Relaxed structures: NiWSb2

In NiWSb2, every W atom was replaced by V, Cr or Mo. Each began in the structure of NiWSb2, and the atoms and the lattice relaxed within its symmetry.

NiWSb2 (P63/mmc), relaxed in BEEF-vdW (VASP):
{"group": "P6_3/mmc", "cell": {"a": 3.821, "c": 12.215}, "sites": [["Ni", "2a", 0, 0, 0], ["Sb", "4f", "1/3", "2/3", 0.1124], ["W", "2b", 0, 0, 0.25]]}

NiVSb2 (P63/mmc), relaxed in PBEsol (our DFT code):
{"group": "P6_3/mmc", "cell": {"a": 3.729, "c": 11.898}, "sites": [["Ni", "2a", 0, 0, 0], ["Sb", "4f", "1/3", "2/3", 0.113], ["V", "2b", 0, 0, 0.25]]}

NiVSb2 (P63/mmc), relaxed in BEEF-vdW (VASP):
{"group": "P6_3/mmc", "cell": {"a": 3.79, "c": 12.128}, "sites": [["Ni", "2a", 0, 0, 0], ["Sb", "4f", "1/3", "2/3", 0.1144], ["V", "2b", 0, 0, 0.25]]}

NiVSb2 (P63/mmc), relaxed in HSE06 (our DFT code):
{"group": "P6_3/mmc", "cell": {"a": 3.7, "c": 12.076}, "sites": [["Ni", "2a", 0, 0, 0], ["Sb", "4f", "1/3", "2/3", 0.1143], ["V", "2b", 0, 0, 0.25]]}

NiCrSb2 (P63/mmc), spin-polarized, not the ground state, relaxed in PBEsol (our DFT code):
{"group": "P6_3/mmc", "cell": {"a": 3.817, "c": 11.418}, "sites": [["Cr", "2b", 0, 0, 0.25], ["Ni", "2a", 0, 0, 0], ["Sb", "4f", "1/3", "2/3", 0.1136]]}

NiCrSb2 (P63/mmc), spin-polarized, not the ground state, relaxed in BEEF-vdW (VASP):
{"group": "P6_3/mmc", "cell": {"a": 4.024, "c": 11.616}, "sites": [["Cr", "2b", 0, 0, 0.25], ["Ni", "2a", 0, 0, 0], ["Sb", "4f", "1/3", "2/3", 0.1076]]}

NiCrSb2 (P63/mmc), spin-polarized, not the ground state, relaxed in HSE06 (our DFT code):
{"group": "P6_3/mmc", "cell": {"a": 4.015, "c": 11.743}, "sites": [["Cr", "2b", 0, 0, 0.25], ["Ni", "2a", 0, 0, 0], ["Sb", "4f", "1/3", "2/3", 0.1002]]}

NiMoSb2 (P63/mmc), relaxed in PBEsol (our DFT code):
{"group": "P6_3/mmc", "cell": {"a": 3.75, "c": 12.007}, "sites": [["Mo", "2b", 0, 0, 0.25], ["Ni", "2a", 0, 0, 0], ["Sb", "4f", "1/3", "2/3", 0.1107]]}

NiMoSb2 (P63/mmc), relaxed in BEEF-vdW (VASP):
{"group": "P6_3/mmc", "cell": {"a": 3.809, "c": 12.232}, "sites": [["Mo", "2b", 0, 0, 0.25], ["Ni", "2a", 0, 0, 0], ["Sb", "4f", "1/3", "2/3", 0.112]]}

NiMoSb2 (P63/mmc), relaxed in HSE06 (our DFT code):
{"group": "P6_3/mmc", "cell": {"a": 3.722, "c": 12.169}, "sites": [["Mo", "2b", 0, 0, 0.25], ["Ni", "2a", 0, 0, 0], ["Sb", "4f", "1/3", "2/3", 0.1113]]}

NiCrSb2 (P63/mmc), held on the lattice of NiWSb2, spin-polarized, relaxed in r2SCAN (our DFT code):
{"group": "P6_3/mmc", "cell": {"a": 3.786, "c": 12.069}, "sites": [["Cr", "2b", 0, 0, 0.25], ["Ni", "2a", 0, 0, 0], ["Sb", "4f", "1/3", "2/3", 0.1078]]}

NiCrSb2 (P63/mmc), held on the lattice of NiWSb2, spin-polarized, relaxed in PBEsol (our DFT code):
{"group": "P6_3/mmc", "cell": {"a": 3.763, "c": 11.991}, "sites": [["Cr", "2b", 0, 0, 0.25], ["Ni", "2a", 0, 0, 0], ["Sb", "4f", "1/3", "2/3", 0.1137]]}

NiCrSb2 (P63/mmc), held on the lattice of NiWSb2, spin-polarized, relaxed in BEEF-vdW (VASP):
{"group": "P6_3/mmc", "cell": {"a": 3.821, "c": 12.215}, "sites": [["Cr", "2b", 0, 0, 0.25], ["Ni", "2a", 0, 0, 0], ["Sb", "4f", "1/3", "2/3", 0.1115]]}

NiCrSb2 (P63/mmc), held on the lattice of NiWSb2, spin-polarized, relaxed in HSE06 (our DFT code):
{"group": "P6_3/mmc", "cell": {"a": 3.737, "c": 12.161}, "sites": [["Cr", "2b", 0, 0, 0.25], ["Ni", "2a", 0, 0, 0], ["Sb", "4f", "1/3", "2/3", 0.1053]]}
